Relaxed structures: Fe3Al2Si3

The amount of C in Fe3Al2Si3 was varied, by putting it in place of one Si atom (7-fold site) in cells of 64, 32 and 16 atoms. In each cell the atoms and the lattice relaxed.

Fe3Al2Si3 (P-1), relaxed in HSE12:
{"group": "P-1", "cell": {"a": 4.511, "b": 6.232, "c": 7.337, "alpha": 102.16, "beta": 106.85, "gamma": 100.35}, "sites": [["Al", "2i", 0.0496, 0.6452, 0.2719], ["Al", "2i", 0.4138, 0.6744, 0.0524], ["Fe", "2i", 0.036, 0.2903, 0.412], ["Fe", "2i", 0.1335, 0.3191, 0.0569], ["Fe", "2i", 0.3647, 0.0266, 0.2326], ["Si", "2i", 0.18, 0.9771, 0.8886], ["Si", "2i", 0.2798, 0.0508, 0.5359], ["Si", "2i", 0.4618, 0.5897, 0.6519]]}

C substituting for Si (7-fold site) in Fe3Al2Si3 (P-1), 4.17% C, relaxed in HSE06:
64
Lattice="-3.2218 4.194 6.7484 -9.0131 -0.0862 0.0988 3.5593 -8.0471 6.7241" pbc="T T T"
Si -5.552 -0.126 0.817
Si -1.095 -0.076 0.751
Fe -3.323 -0.302 1.621
Fe -7.93 -0.344 1.718
Fe -5.515 0.941 2.828
Fe -0.87 0.853 2.869
Si -6.679 -1.216 3.197
Si -1.966 -1.185 3.213
Si -4.355 -0.797 3.604
C -8.631 -0.605 3.57
Fe -1.137 -3.068 3.986
Fe -5.592 -2.963 3.995
Si -3.341 -3.833 4.422
Si 1.119 -3.763 4.365
Si -4.444 2.319 4.434
Si -8.953 2.275 4.495
Al -1.027 -5.404 4.922
Al -2.148 0.758 4.933
Al -5.525 -5.422 4.96
Al -6.637 0.768 4.954
Fe -7.852 -1.641 5.074
Fe -3.208 -1.685 5.197
Si -1.037 -1.856 5.945
Si -5.568 -1.893 5.994
Al 1.426 -5.952 6.347
Al -3.08 -6.01 6.441
Fe -6.742 -3.822 6.391
Fe -2.227 -3.817 6.391
Al -8.764 0.116 6.411
Al -4.222 0.125 6.419
Fe -7.849 2.305 6.44
Fe -3.345 2.342 6.399
Fe -0.813 -6.244 7.142
Al -4.48 -4.063 7.112
Al 0.024 -4.028 7.064
Fe -6.51 -0.144 7.141
Fe -1.986 -0.085 7.139
Fe -5.34 -6.286 7.21
Al -5.596 2.049 7.192
Al -10.123 2.019 7.265
Si -7.702 -2.065 7.52
Si -3.165 -2.039 7.5
Fe -5.499 -2.273 8.335
Fe -0.957 -2.224 8.286
Al -6.525 -4.689 8.635
Al -2.008 -4.648 8.596
Al -7.677 1.421 8.64
Al -3.189 1.527 8.676
Si -4.181 -6.227 9.139
Si 0.315 -6.223 9.09
Si -5.382 -0.157 9.115
Si -9.881 -0.177 9.174
Fe -3.123 -1.002 9.524
Fe -7.652 -1.03 9.571
Si -4.252 -3.17 9.888
Si 0.26 -3.13 9.851
Si -6.5 -2.708 10.399
Si -1.995 -2.674 10.36
Fe -3.129 -4.871 10.737
Fe -7.632 -4.952 10.769
Fe -0.773 -3.587 11.91
Fe -5.301 -3.63 11.966
Si -7.593 -3.871 12.813
Si -3.084 -3.821 12.765

C substituting for Si (7-fold site) in Fe3Al2Si3 (P-1), 4.17% C, relaxed in PBEsol:
64
Lattice="-3.2424 4.2208 6.7898 -9.0704 -0.0795 0.0951 3.5912 -8.0643 6.7485" pbc="T T T"
Si -5.592 -0.119 0.833
Si -1.105 -0.068 0.771
Fe -3.341 -0.295 1.631
Fe -7.989 -0.333 1.722
Fe -5.542 0.964 2.856
Fe -9.932 0.797 2.994
Si -6.712 -1.185 3.22
Si -1.966 -1.162 3.244
Si -4.378 -0.809 3.616
C -8.7 -0.637 3.568
Fe -1.147 -3.084 3.997
Fe -5.627 -2.972 3.999
Si -3.374 -3.847 4.441
Si 1.109 -3.783 4.384
Si -9.023 2.291 4.523
Si -4.486 2.33 4.464
Al -1.041 -5.421 4.93
Al -5.566 -5.433 4.964
Al -6.7 0.779 4.966
Al -2.166 0.774 4.955
Fe -7.908 -1.638 5.085
Fe -3.215 -1.688 5.221
Si -5.603 -1.878 6.002
Si -1.036 -1.85 5.962
Al 1.443 -5.963 6.379
Fe -6.787 -3.806 6.41
Fe -2.24 -3.807 6.419
Fe -3.367 2.371 6.442
Al -3.092 -6.018 6.476
Al -8.817 0.131 6.45
Al -4.245 0.136 6.46
Fe -7.902 2.336 6.479
Al -4.505 -4.056 7.123
Al 0.03 -4.028 7.085
Fe -5.362 -6.296 7.23
Fe -0.805 -6.259 7.172
Fe -6.542 -0.133 7.17
Fe -1.99 -0.078 7.179
Al -5.627 2.076 7.215
Al -10.182 2.049 7.298
Si -7.754 -2.049 7.56
Si -3.186 -2.032 7.551
Fe -0.96 -2.209 8.327
Fe -5.535 -2.258 8.365
Al -2.001 -4.645 8.643
Al -6.546 -4.685 8.674
Al -7.705 1.449 8.694
Al -3.195 1.558 8.741
Si 0.346 -6.222 9.129
Si -4.18 -6.22 9.17
Si -9.923 -0.147 9.218
Si -5.398 -0.132 9.156
Fe -7.688 -0.997 9.625
Fe -3.136 -0.978 9.582
Si -4.271 -3.141 9.938
Si 0.267 -3.111 9.905
Si -6.539 -2.72 10.438
Si -2.004 -2.686 10.405
Fe -7.67 -4.955 10.802
Fe -3.141 -4.874 10.776
Fe -5.323 -3.622 12.023
Fe -0.764 -3.584 11.972
Si -3.093 -3.81 12.818
Si -7.626 -3.856 12.86

C substituting for Si (7-fold site) in Fe3Al2Si3 (P-1), 4.17% C, relaxed in r2SCAN:
64
Lattice="-3.2443 4.2234 6.799 -9.0707 -0.0767 0.0959 3.5933 -8.0703 6.7583" pbc="T T T"
Si -5.593 -0.119 0.824
Si -1.107 -0.068 0.756
Fe -3.342 -0.294 1.632
Fe -7.987 -0.332 1.723
Fe -0.873 0.881 2.888
Fe -5.545 0.959 2.857
Si -6.713 -1.159 3.242
Si -1.971 -1.147 3.255
C -8.71 -0.683 3.545
Si -4.377 -0.83 3.606
Fe -1.141 -3.071 4.004
Fe -5.627 -2.963 4.008
Si -3.364 -3.849 4.446
Si 1.121 -3.789 4.39
Si -9.018 2.288 4.524
Si -4.479 2.33 4.465
Al -1.03 -5.413 4.946
Al -5.551 -5.424 4.982
Al -6.685 0.791 4.988
Al -2.158 0.781 4.968
Fe -7.902 -1.644 5.101
Fe -3.212 -1.684 5.225
Si -5.599 -1.88 6.024
Si -1.034 -1.851 5.987
Al 1.443 -5.968 6.381
Fe -6.782 -3.812 6.421
Fe -2.237 -3.811 6.427
Fe -3.367 2.371 6.447
Al -3.091 -6.021 6.481
Al -8.815 0.13 6.468
Al -4.246 0.137 6.465
Fe -7.902 2.335 6.484
Al -4.501 -4.059 7.144
Al 0.033 -4.031 7.101
Fe -5.361 -6.296 7.241
Fe -0.806 -6.259 7.183
Fe -6.542 -0.13 7.187
Fe -1.992 -0.075 7.192
Al -5.628 2.077 7.235
Al -10.183 2.052 7.313
Si -7.75 -2.052 7.564
Si -3.185 -2.033 7.552
Fe -0.959 -2.21 8.342
Fe -5.531 -2.258 8.382
Al -2.011 -4.655 8.648
Al -6.558 -4.695 8.679
Al -7.722 1.443 8.696
Al -3.209 1.546 8.737
Si 0.337 -6.223 9.144
Si -4.191 -6.219 9.189
Si -9.931 -0.14 9.235
Si -5.405 -0.127 9.175
Fe -7.686 -1.002 9.638
Fe -3.134 -0.982 9.594
Si 0.265 -3.088 9.933
Si -4.272 -3.122 9.968
Si -6.54 -2.743 10.439
Si -2.006 -2.707 10.405
Fe -7.675 -4.945 10.821
Fe -3.142 -4.868 10.794
Fe -5.324 -3.624 12.037
Fe -0.767 -3.585 11.984
Si -3.092 -3.812 12.845
Si -7.627 -3.854 12.887

C substituting for Si (7-fold site) in Fe3Al2Si3 (P-1), 4.17% C, relaxed in r2SCAN+rVV10:
64
Lattice="-3.2385 4.2152 6.7858 -9.0563 -0.0779 0.0957 3.5865 -8.0565 6.746" pbc="T T T"
Si -5.588 -0.12 0.822
Si -1.108 -0.068 0.754
Fe -3.338 -0.295 1.629
Fe -7.977 -0.333 1.718
Fe -0.875 0.882 2.88
Fe -5.538 0.957 2.85
Si -6.704 -1.16 3.235
Si -1.968 -1.146 3.247
C -8.702 -0.687 3.54
Si -4.371 -0.826 3.601
Fe -1.137 -3.064 3.998
Fe -5.617 -2.959 4.002
Si -3.358 -3.843 4.438
Si 1.12 -3.784 4.382
Si -9.003 2.281 4.515
Si -4.472 2.325 4.456
Al -1.029 -5.405 4.936
Al -5.542 -5.416 4.972
Al -6.673 0.788 4.978
Al -2.154 0.78 4.958
Fe -7.888 -1.645 5.094
Fe -3.206 -1.681 5.216
Si -5.587 -1.878 6.014
Si -1.03 -1.848 5.977
Al 1.44 -5.956 6.366
Fe -6.77 -3.807 6.41
Fe -2.232 -3.805 6.415
Al -4.24 0.138 6.448
Fe -3.361 2.365 6.434
Al -3.087 -6.011 6.466
Al -8.801 0.13 6.451
Fe -7.888 2.33 6.471
Al -4.494 -4.055 7.135
Al 0.033 -4.026 7.091
Fe -5.354 -6.286 7.228
Fe -0.806 -6.249 7.17
Fe -6.532 -0.131 7.174
Fe -1.99 -0.075 7.178
Al -5.618 2.07 7.226
Al -10.166 2.046 7.299
Si -7.74 -2.05 7.548
Si -3.183 -2.029 7.537
Fe -0.96 -2.207 8.325
Fe -5.523 -2.255 8.366
Al -2.008 -4.647 8.633
Al -6.549 -4.689 8.664
Al -7.711 1.439 8.679
Al -3.202 1.543 8.72
Si 0.338 -6.213 9.127
Si -4.185 -6.211 9.172
Si -9.915 -0.141 9.217
Si -5.396 -0.126 9.157
Fe -7.675 -1.001 9.618
Fe -3.13 -0.979 9.574
Si -4.265 -3.122 9.947
Si 0.265 -3.087 9.912
Si -6.531 -2.736 10.422
Si -2.003 -2.7 10.388
Fe -7.662 -4.938 10.803
Fe -3.136 -4.862 10.775
Fe -5.315 -3.619 12.015
Fe -0.764 -3.579 11.962
Si -3.085 -3.807 12.821
Si -7.613 -3.85 12.863

C substituting for Si (7-fold site) in Fe3Al2Si3 (P-1), 8.33% C, relaxed in HSE06:
32
Lattice="-3.3766 -6.2147 0.0726 2.3795 -1.8996 6.6702 -5.5892 6.0919 0.0553" pbc="T T T"
Fe -3.288 -4.382 0.443
Al -2.393 -2.157 0.44
Fe -4.379 1.81 0.446
Al -6.888 -2.201 0.521
Si -1.131 -0.071 0.714
Si -5.541 -0.154 0.825
Fe -3.319 -0.314 1.615
Fe -7.927 -0.399 1.726
Al -4.449 -2.811 1.913
Al -5.562 3.434 1.975
Si -2.125 -4.341 2.371
Si -3.26 1.804 2.379
Fe -5.509 0.884 2.831
Fe -0.907 0.833 2.854
Si -6.665 -1.263 3.205
Si -1.97 -1.195 3.208
C 0.349 -0.503 3.456
Si -4.347 -0.818 3.607
Fe -1.141 -3.071 3.992
Fe -5.571 -3.029 4.004
Si -3.334 -3.865 4.446
Si -4.497 2.321 4.421
Al -1.037 -5.384 4.911
Al -2.172 0.762 4.91
Fe 1.142 -1.558 4.964
Fe -3.226 -1.717 5.204
Si -1.05 -1.873 5.946
Si -5.555 -1.942 6.013
Al 0.215 0.209 6.27
Fe -3.372 2.357 6.349
Fe -2.247 -3.834 6.404
Al -4.227 0.109 6.407

C substituting for Si (7-fold site) in Fe3Al2Si3 (P-1), 8.33% C, relaxed in PBEsol:
32
Lattice="-3.392 -6.2332 0.0609 2.3957 -1.8952 6.7013 -5.6274 6.1171 0.0668" pbc="T T T"
Fe -3.3 -4.397 0.426
Al -2.399 -2.161 0.433
Al -6.923 -2.197 0.514
Fe -4.404 1.816 0.458
Si -1.145 -0.06 0.725
Si -5.582 -0.145 0.843
Fe -3.335 -0.304 1.627
Fe -7.991 -0.39 1.731
Al -4.458 -2.817 1.924
Al -5.587 3.457 2.006
Si -2.123 -4.345 2.371
Si -3.259 1.823 2.398
Fe -5.535 0.906 2.861
Fe -0.905 0.867 2.877
Si -6.696 -1.227 3.232
Si -1.97 -1.168 3.239
C 0.329 -0.575 3.443
Si -4.369 -0.835 3.616
Fe -1.145 -3.078 4.001
Fe -5.603 -3.034 4.008
Si -3.364 -3.873 4.463
Si -4.542 2.327 4.454
Al -1.06 -5.396 4.913
Al -2.19 0.783 4.933
Fe 1.14 -1.562 4.978
Fe -3.228 -1.715 5.227
Si -5.587 -1.926 6.025
Si -1.05 -1.868 5.971
Al 0.215 0.221 6.306
Fe -2.26 -3.823 6.433
Al -4.253 0.126 6.435
Fe -3.396 2.39 6.39

C substituting for Si (7-fold site) in Fe3Al2Si3 (P-1), 8.33% C, relaxed in r2SCAN:
32
Lattice="-3.3851 -6.2286 0.0586 2.4009 -1.8966 6.718 -5.631 6.1208 0.0636" pbc="T T T"
Fe -3.292 -4.391 0.429
Al -2.394 -2.161 0.444
Al -6.916 -2.189 0.514
Fe -4.403 1.824 0.459
Si -1.144 -0.062 0.712
Si -5.578 -0.14 0.832
Fe -3.335 -0.303 1.63
Fe -7.986 -0.384 1.729
Al -4.47 -2.817 1.916
Al -5.598 3.45 1.987
Si -2.128 -4.335 2.386
Si -3.263 1.831 2.403
Fe -5.535 0.909 2.863
Fe -0.917 0.881 2.867
Si -6.699 -1.189 3.256
Si -1.973 -1.143 3.255
C 0.304 -0.661 3.414
Si -4.369 -0.852 3.609
Fe -1.126 -3.052 4.008
Fe -5.601 -3.011 4.016
Si -3.347 -3.872 4.466
Si -4.523 2.325 4.458
Al -1.036 -5.378 4.938
Fe 1.151 -1.574 5.001
Al -2.173 0.794 4.95
Fe -3.219 -1.706 5.233
Si -5.577 -1.92 6.046
Si -1.04 -1.864 6.001
Al 0.224 0.22 6.329
Fe -2.247 -3.82 6.442
Al -4.246 0.13 6.446
Fe -3.389 2.388 6.402

C substituting for Si (7-fold site) in Fe3Al2Si3 (P-1), 8.33% C, relaxed in r2SCAN+rVV10:
32
Lattice="-3.3796 -6.2177 0.0573 2.3971 -1.8921 6.7064 -5.6212 6.1097 0.0642" pbc="T T T"
Fe -3.288 -4.382 0.427
Al -2.39 -2.158 0.442
Al -6.904 -2.186 0.511
Fe -4.396 1.82 0.458
Si -1.143 -0.061 0.711
Si -5.572 -0.14 0.831
Fe -3.331 -0.303 1.627
Fe -7.972 -0.383 1.724
Al -4.46 -2.809 1.914
Al -5.587 3.445 1.985
Si -2.123 -4.326 2.38
Si -3.256 1.828 2.398
Fe -5.526 0.909 2.856
Fe -0.916 0.881 2.861
Si -6.687 -1.191 3.247
Si -1.971 -1.143 3.246
C 0.3 -0.657 3.411
Si -4.362 -0.846 3.605
Fe -5.59 -3.007 4.011
Fe -1.123 -3.045 4.003
Si -3.342 -3.866 4.458
Si -4.515 2.32 4.451
Al -1.035 -5.37 4.927
Al -2.17 0.792 4.941
Fe 1.15 -1.57 4.994
Fe -3.213 -1.702 5.224
Si -5.565 -1.915 6.035
Si -1.037 -1.86 5.99
Al 0.224 0.221 6.317
Fe -2.243 -3.813 6.43
Al -4.238 0.131 6.435
Fe -3.382 2.384 6.392

C substituting for Si (7-fold site) in Fe3Al2Si3 (P-1), 8.33% C, relaxed in HSE12:
32
Lattice="-3.3683 -6.2026 0.0745 2.3704 -1.8964 6.6515 -5.5674 6.0756 0.0532" pbc="T T T"
Fe -3.282 -4.371 0.447
Al -2.386 -2.154 0.439
Fe -4.365 1.803 0.444
Al -6.867 -2.202 0.521
Si -1.126 -0.074 0.707
Si -5.522 -0.159 0.819
Fe -3.31 -0.318 1.608
Fe -7.897 -0.403 1.717
Al -4.437 -2.805 1.908
Al -5.542 3.422 1.966
Si -2.123 -4.334 2.366
Si -3.253 1.795 2.37
Fe -0.906 0.824 2.842
Fe -5.492 0.878 2.817
Si -6.648 -1.276 3.192
Si -1.965 -1.204 3.193
C 0.352 -0.467 3.456
Si -4.335 -0.811 3.599
Fe -1.139 -3.069 3.985
Fe -5.552 -3.028 3.999
Si -3.322 -3.859 4.436
Si -4.476 2.316 4.406
Al -1.03 -5.375 4.902
Al -2.167 0.753 4.897
Fe 1.141 -1.554 4.954
Fe -3.219 -1.714 5.19
Si -1.047 -1.871 5.93
Si -5.537 -1.942 6
Al 0.215 0.207 6.252
Fe -3.357 2.344 6.329
Fe -2.239 -3.831 6.385
Al -4.213 0.104 6.391

C substituting for Si (7-fold site) in Fe3Al2Si3 (P-1), 16.7% C, relaxed in HSE06:
16
Lattice="4.4485 0.0987 -0.1006 -1.0475 6.171 0.0053 -2.1581 -1.9815 6.6515" pbc="T T T"
Fe 0.069 1.852 0.374
Al 0.983 4.087 0.399
Si 3.318 0.013 0.611
Fe 1.067 -0.262 1.584
Al -1.032 3.516 1.94
Si 1.242 1.879 2.252
Fe -0.917 0.794 2.814
Si 1.413 5.059 3.068
C 0.382 -0.511 3.393
Fe 2.199 3.147 3.828
Si -0.029 2.364 4.305
Al 2.238 0.854 4.744
Fe 0.021 4.597 4.875
Si -2.204 4.281 5.846
Al 0.141 0.205 6.188
Fe 1.053 2.429 6.229

C substituting for Si (7-fold site) in Fe3Al2Si3 (P-1), 16.7% C, relaxed in PBEsol:
16
Lattice="4.469 0.0999 -0.1064 -1.0513 6.2095 0.0145 -2.1766 -1.9858 6.6743" pbc="T T T"
Fe 0.068 1.862 0.372
Al 0.997 4.117 0.403
Si 3.322 0.026 0.616
Fe 1.065 -0.258 1.592
Al -1.022 3.544 1.972
Si 1.26 1.895 2.258
Fe -0.913 0.82 2.838
Si 1.439 5.115 3.1
C 0.383 -0.556 3.385
Fe 2.202 3.163 3.84
Si -0.052 2.375 4.33
Al 2.222 0.868 4.745
Fe 0.01 4.624 4.884
Si -2.226 4.317 5.87
Al 0.124 0.214 6.195
Fe 1.049 2.464 6.26

C substituting for Si (7-fold site) in Fe3Al2Si3 (P-1), 16.7% C, relaxed in r2SCAN:
16
Lattice="4.4742 0.0977 -0.1027 -1.0556 6.2045 0.0145 -2.1723 -1.9821 6.6893" pbc="T T T"
Fe 0.07 1.863 0.377
Al 0.994 4.112 0.41
Si 3.33 0.019 0.61
Fe 1.069 -0.258 1.596
Al -1.044 3.525 1.961
Si 1.247 1.901 2.275
Fe -0.923 0.827 2.831
Si 1.434 5.123 3.114
C 0.395 -0.581 3.373
Fe 2.204 3.173 3.854
Si -0.043 2.37 4.337
Al 2.246 0.875 4.77
Fe 0.019 4.621 4.902
Si -2.22 4.318 5.893
Al 0.137 0.213 6.23
Fe 1.056 2.459 6.275

C substituting for Si (7-fold site) in Fe3Al2Si3 (P-1), 16.7% C, relaxed in r2SCAN+rVV10:
16
Lattice="4.4655 0.0975 -0.1024 -1.0534 6.1935 0.0153 -2.168 -1.9776 6.6774" pbc="T T T"
Fe 0.069 1.86 0.377
Al 0.993 4.104 0.41
Si 3.321 0.02 0.61
Fe 1.066 -0.257 1.591
Al -1.04 3.52 1.96
Si 1.247 1.898 2.27
Fe -0.923 0.828 2.826
Si 1.432 5.114 3.108
C 0.391 -0.581 3.369
Fe 2.201 3.168 3.849
Si -0.043 2.365 4.33
Al 2.24 0.873 4.761
Fe 0.02 4.613 4.897
Si -2.214 4.311 5.883
Al 0.136 0.215 6.216
Fe 1.055 2.456 6.264

C substituting for Si (7-fold site) in Fe3Al2Si3 (P-1), 16.7% C, relaxed in HSE12:
16
Lattice="4.4331 0.0981 -0.0984 -1.0443 6.1533 0.0038 -2.1475 -1.9768 6.636" pbc="T T T"
Fe 0.068 1.847 0.375
Al 0.978 4.074 0.397
Si 3.308 0.009 0.606
Fe 1.065 -0.266 1.575
Al -1.027 3.507 1.931
Si 1.238 1.87 2.246
Fe -0.917 0.787 2.803
Si 1.403 5.032 3.052
C 0.371 -0.481 3.397
Fe 2.196 3.136 3.823
Si -0.022 2.36 4.294
Al 2.235 0.847 4.737
Fe 0.024 4.587 4.868
Si -2.191 4.268 5.834
Al 0.146 0.203 6.181
Fe 1.054 2.417 6.212
